Relaxed structures: Rh2Sb

In Rh2Sb, every Rh atom was replaced by Cu, Ag or Au. Each began in the structure of Rh2Sb, and the atoms and the lattice relaxed within its symmetry.

Rh2Sb (Fm-3m), relaxed in r2SCAN (VASP):
{"group": "Fm-3m", "cell": {"a": 5.996}, "sites": [["Rh", "8c", 0.25, 0.25, 0.25], ["Sb", "4a", 0, 0, 0]]}

Rh2Sb (Fm-3m), relaxed in PBEsol (VASP):
{"group": "Fm-3m", "cell": {"a": 5.964}, "sites": [["Rh", "8c", 0.25, 0.25, 0.25], ["Sb", "4a", 0, 0, 0]]}

Rh2Sb (Fm-3m), relaxed in LDA (GPAW):
{"group": "Fm-3m", "cell": {"a": 5.927}, "sites": [["Rh", "8c", 0.25, 0.25, 0.25], ["Sb", "4a", 0, 0, 0]]}

Rh2Sb (Fm-3m), relaxed in OFR2 (VASP):
{"group": "Fm-3m", "cell": {"a": 5.974}, "sites": [["Rh", "8c", 0.25, 0.25, 0.25], ["Sb", "4a", 0, 0, 0]]}

Rh2Sb (Fm-3m), relaxed in LAK (VASP):
{"group": "Fm-3m", "cell": {"a": 6.098}, "sites": [["Rh", "8c", 0.25, 0.25, 0.25], ["Sb", "4a", 0, 0, 0]]}

Rh2Sb (Fm-3m), relaxed in HSE06 (VASP):
{"group": "Fm-3m", "cell": {"a": 5.955}, "sites": [["Rh", "8c", 0.25, 0.25, 0.25], ["Sb", "4a", 0, 0, 0]]}

Cu2Sb (Fm-3m), unstable to distortion according to a learned potential, relaxed in r2SCAN (VASP):
{"group": "Fm-3m", "cell": {"a": 6.019}, "sites": [["Cu", "8c", 0.25, 0.25, 0.25], ["Sb", "4a", 0, 0, 0]]}

Cu2Sb (Fm-3m), unstable to distortion according to a learned potential, relaxed in PBEsol (VASP):
{"group": "Fm-3m", "cell": {"a": 5.978}, "sites": [["Cu", "8c", 0.25, 0.25, 0.25], ["Sb", "4a", 0, 0, 0]]}

Cu2Sb (Fm-3m), unstable to distortion according to a learned potential, relaxed in LDA (GPAW):
{"group": "Fm-3m", "cell": {"a": 5.9}, "sites": [["Cu", "8c", 0.25, 0.25, 0.25], ["Sb", "4a", 0, 0, 0]]}

Cu2Sb (Fm-3m), unstable to distortion according to a learned potential, relaxed in OFR2 (VASP):
{"group": "Fm-3m", "cell": {"a": 5.978}, "sites": [["Cu", "8c", 0.25, 0.25, 0.25], ["Sb", "4a", 0, 0, 0]]}

Cu2Sb (Fm-3m), unstable to distortion according to a learned potential, relaxed in LAK (VASP):
{"group": "Fm-3m", "cell": {"a": 6.148}, "sites": [["Cu", "8c", 0.25, 0.25, 0.25], ["Sb", "4a", 0, 0, 0]]}

Cu2Sb (Fm-3m), unstable to distortion according to a learned potential, relaxed in HSE06 (VASP):
{"group": "Fm-3m", "cell": {"a": 6.05}, "sites": [["Cu", "8c", 0.25, 0.25, 0.25], ["Sb", "4a", 0, 0, 0]]}

Ag2Sb (Fm-3m), unstable to distortion according to a learned potential, relaxed in PBEsol (VASP):
{"group": "Fm-3m", "cell": {"a": 6.451}, "sites": [["Ag", "8c", 0.25, 0.25, 0.25], ["Sb", "4a", 0, 0, 0]]}

Ag2Sb (Fm-3m), unstable to distortion according to a learned potential, relaxed in LDA (GPAW):
{"group": "Fm-3m", "cell": {"a": 6.372}, "sites": [["Ag", "8c", 0.25, 0.25, 0.25], ["Sb", "4a", 0, 0, 0]]}

Ag2Sb (Fm-3m), unstable to distortion according to a learned potential, relaxed in OFR2 (VASP):
{"group": "Fm-3m", "cell": {"a": 6.474}, "sites": [["Ag", "8c", 0.25, 0.25, 0.25], ["Sb", "4a", 0, 0, 0]]}

Ag2Sb (Fm-3m), unstable to distortion according to a learned potential, relaxed in LAK (VASP):
{"group": "Fm-3m", "cell": {"a": 6.744}, "sites": [["Ag", "8c", 0.25, 0.25, 0.25], ["Sb", "4a", 0, 0, 0]]}

Ag2Sb (Fm-3m), unstable to distortion according to a learned potential, relaxed in HSE06 (VASP):
{"group": "Fm-3m", "cell": {"a": 6.551}, "sites": [["Ag", "8c", 0.25, 0.25, 0.25], ["Sb", "4a", 0, 0, 0]]}

Au2Sb (Fm-3m), unstable to distortion according to a learned potential, relaxed in r2SCAN (VASP):
{"group": "Fm-3m", "cell": {"a": 6.511}, "sites": [["Au", "8c", 0.25, 0.25, 0.25], ["Sb", "4a", 0, 0, 0]]}

Au2Sb (Fm-3m), unstable to distortion according to a learned potential, relaxed in PBEsol (VASP):
{"group": "Fm-3m", "cell": {"a": 6.456}, "sites": [["Au", "8c", 0.25, 0.25, 0.25], ["Sb", "4a", 0, 0, 0]]}

Au2Sb (Fm-3m), unstable to distortion according to a learned potential, relaxed in LDA (GPAW):
{"group": "Fm-3m", "cell": {"a": 6.409}, "sites": [["Au", "8c", 0.25, 0.25, 0.25], ["Sb", "4a", 0, 0, 0]]}

Au2Sb (Fm-3m), unstable to distortion according to a learned potential, relaxed in OFR2 (VASP):
{"group": "Fm-3m", "cell": {"a": 6.47}, "sites": [["Au", "8c", 0.25, 0.25, 0.25], ["Sb", "4a", 0, 0, 0]]}

Au2Sb (Fm-3m), unstable to distortion according to a learned potential, relaxed in LAK (VASP):
{"group": "Fm-3m", "cell": {"a": 6.703}, "sites": [["Au", "8c", 0.25, 0.25, 0.25], ["Sb", "4a", 0, 0, 0]]}

Au2Sb (Fm-3m), unstable to distortion according to a learned potential, relaxed in HSE06 (VASP):
{"group": "Fm-3m", "cell": {"a": 6.498}, "sites": [["Au", "8c", 0.25, 0.25, 0.25], ["Sb", "4a", 0, 0, 0]]}

Ag2Sb (Fm-3m), held on the lattice of Rh2Sb, relaxed in r2SCAN (VASP):
{"group": "Fm-3m", "cell": {"a": 5.996}, "sites": [["Ag", "8c", 0.25, 0.25, 0.25], ["Sb", "4a", 0, 0, 0]]}

Ag2Sb (Fm-3m), held on the lattice of Rh2Sb, relaxed in PBEsol (VASP):
{"group": "Fm-3m", "cell": {"a": 5.964}, "sites": [["Ag", "8c", 0.25, 0.25, 0.25], ["Sb", "4a", 0, 0, 0]]}

Ag2Sb (Fm-3m), held on the lattice of Rh2Sb, relaxed in LDA (GPAW):
{"group": "Fm-3m", "cell": {"a": 5.927}, "sites": [["Ag", "8c", 0.25, 0.25, 0.25], ["Sb", "4a", 0, 0, 0]]}

Ag2Sb (Fm-3m), held on the lattice of Rh2Sb, relaxed in OFR2 (VASP):
{"group": "Fm-3m", "cell": {"a": 5.973}, "sites": [["Ag", "8c", 0.25, 0.25, 0.25], ["Sb", "4a", 0, 0, 0]]}

Ag2Sb (Fm-3m), held on the lattice of Rh2Sb, relaxed in LAK (VASP):
{"group": "Fm-3m", "cell": {"a": 6.098}, "sites": [["Ag", "8c", 0.25, 0.25, 0.25], ["Sb", "4a", 0, 0, 0]]}

Ag2Sb (Fm-3m), held on the lattice of Rh2Sb, relaxed in HSE06 (VASP):
{"group": "Fm-3m", "cell": {"a": 5.955}, "sites": [["Ag", "8c", 0.25, 0.25, 0.25], ["Sb", "4a", 0, 0, 0]]}
